SnSiSb2 (R3m)

SnSiSb2 was derived from PbSiSb2 (R3m; itself made from GaP by substitution) by replacing Pb by Sn.

How was it computed?
Structure relaxed by PBE+D3(BJ) in our DFT code. Relaxed separately: r2SCAN+rVV10 (our DFT code) and LDA (VASP).

Computing times, on virtual CPUs of a shared Intel Xeon (Granite Rapids) server
Method | k-points | One run
PBE+D3(BJ) (our DFT code) | 10×10×10 | 3.2 min on 1 CPU
LDA (VASP) | 10×10×10 | not given
r2SCAN+rVV10 (our DFT code) | 10×10×10 | 2 min on 1 CPU
HSEsol (VASP) | 6×6×6 | not given
One run is the wall time to compute the 4-atom cell from scratch, at fixed geometry with those k-points, plus any analysis of its bands, orbitals and charges, which differs between methods.

A machine-learned potential finds that this structure, once disturbed, distorts and gains at least 93 meV per atom. The density of states is a broadened average over interpolated bands, and can be 20% or more from the value at the Fermi level itself. The Fermi velocity is from interpolated bands, which at times puts it 10 to 20% too low.

Where are the atoms?
The crystal is trigonal (R3m). Its primitive cell in extended XYZ format, in Å:
4
Lattice="-4.1344 0 0 2.0672 -3.5805 0 2.0672 1.1935 9.2881" pbc="T T T"
Si -2.067 -1.194 4.283
Sb 0 -2.387 5.449
Sb -2.067 -1.194 1.723
Sn 0 0 0.155

What is known of its stability?
At 0 K, PBE+D3(BJ) finds no imaginary vibration at the zone centre, though local-orbital LDA in the program CP2K finds almost no stiffness against one strain. In PBE+D3(BJ) it is unstable against its elements.

What does the calculation predict?
Formation energy (eV/atom): PBE+D3(BJ) gives 0.262, r2SCAN+rVV10 gives 0.239, LDA gives 0.269
Volume per atom (Å³): PBE+D3(BJ) gives 34.37, r2SCAN+rVV10 gives 35.31, LDA gives 33.37
Density of states at E_F (states/eV per atom): PBE+D3(BJ) gives 0.18, LDA gives 0.20
Highest phonon at Γ (cm⁻¹): PBE+D3(BJ) gives 374
Mean Fermi velocity (10⁵ m/s): PBE+D3(BJ) gives 4.0, LDA gives 4.5

It has no band gap in PBE+D3(BJ), and the states at the Fermi level are mainly Sb p and Sn p.